Relaxed structures: BaSr4Ca

In BaSr4Ca, every Ca atom was replaced by Mg, Sc or La. Each began in the structure of BaSr4Ca, and the atoms and the lattice relaxed within its symmetry.

BaSr4Ca (Amm2), relaxed in r2SCAN (our DFT code):
{"group": "Amm2", "cell": {"a": 7.069, "b": 12.876, "c": 7.377}, "sites": [["Ba", "2b", 0.5, 0, 0.33], ["Ca", "2a", 0, 0, 0.9938], ["Sr", "4d", 0, 0.1684, 0.5008], ["Sr", "4e", 0.5, 0.164, 0.8373]]}

BaSr4Ca (Amm2), relaxed in optB88-vdW (CP2K):
{"group": "Amm2", "cell": {"a": 6.943, "b": 12.684, "c": 7.288}, "sites": [["Ba", "2b", 0.5, 0, 0.3296], ["Ca", "2a", 0, 0, 0.9955], ["Sr", "4d", 0, 0.168, 0.5013], ["Sr", "4e", 0.5, 0.164, 0.8362]]}

BaSr4Mg (Amm2), relaxed in PBEsol (our DFT code):
{"group": "Amm2", "cell": {"a": 6.563, "b": 12.125, "c": 7.093}, "sites": [["Ba", "2b", 0.5, 0, 0.3125], ["Mg", "2a", 0, 0, 0.9962], ["Sr", "4d", 0, 0.1693, 0.5097], ["Sr", "4e", 0.5, 0.1595, 0.836]]}

BaSr4Mg (Amm2), relaxed in HSE06 (our DFT code):
{"group": "Amm2", "cell": {"a": 6.771, "b": 12.561, "c": 7.354}, "sites": [["Ba", "2b", 0.5, 0, 0.3102], ["Mg", "2a", 0, 0, 0.9899], ["Sr", "4d", 0, 0.1706, 0.5144], ["Sr", "4e", 0.5, 0.1591, 0.8356]]}

BaSr4Sc (Amm2), relaxed in PBEsol (our DFT code):
{"group": "Amm2", "cell": {"a": 6.535, "b": 12.001, "c": 6.964}, "sites": [["Ba", "2b", 0.5, 0, 0.3167], ["Sc", "2a", 0, 0, 0.0019], ["Sr", "4d", 0, 0.1675, 0.5026], ["Sr", "4e", 0.5, 0.1594, 0.8381]]}

BaSr4Sc (Amm2), relaxed in HSE06 (our DFT code):
{"group": "Amm2", "cell": {"a": 6.799, "b": 12.291, "c": 7.273}, "sites": [["Ba", "2b", 0.5, 0, 0.3037], ["Sc", "2a", 0, 0, 0.0142], ["Sr", "4d", 0, 0.1698, 0.5098], ["Sr", "4e", 0.5, 0.16, 0.8313]]}

BaSr4Sc (Amm2), relaxed in optB88-vdW (CP2K):
{"group": "Amm2", "cell": {"a": 6.641, "b": 12.182, "c": 7.078}, "sites": [["Ba", "2b", 0.5, 0, 0.3167], ["Sc", "2a", 0, 0, 0.0005], ["Sr", "4d", 0, 0.1678, 0.5031], ["Sr", "4e", 0.5, 0.1592, 0.8383]]}

BaSr4La (Amm2), relaxed in PBEsol (our DFT code):
{"group": "Amm2", "cell": {"a": 6.677, "b": 12.229, "c": 7.125}, "sites": [["Ba", "2b", 0.5, 0, 0.3227], ["La", "2a", 0, 0, 0.0013], ["Sr", "4d", 0, 0.1674, 0.5019], ["Sr", "4e", 0.5, 0.1619, 0.836]]}

BaSr4La (Amm2), relaxed in HSE06 (our DFT code):
{"group": "Amm2", "cell": {"a": 6.964, "b": 12.646, "c": 7.376}, "sites": [["Ba", "2b", 0.5, 0, 0.326], ["La", "2a", 0, 0, 0.9958], ["Sr", "4d", 0, 0.1675, 0.5032], ["Sr", "4e", 0.5, 0.1612, 0.8359]]}
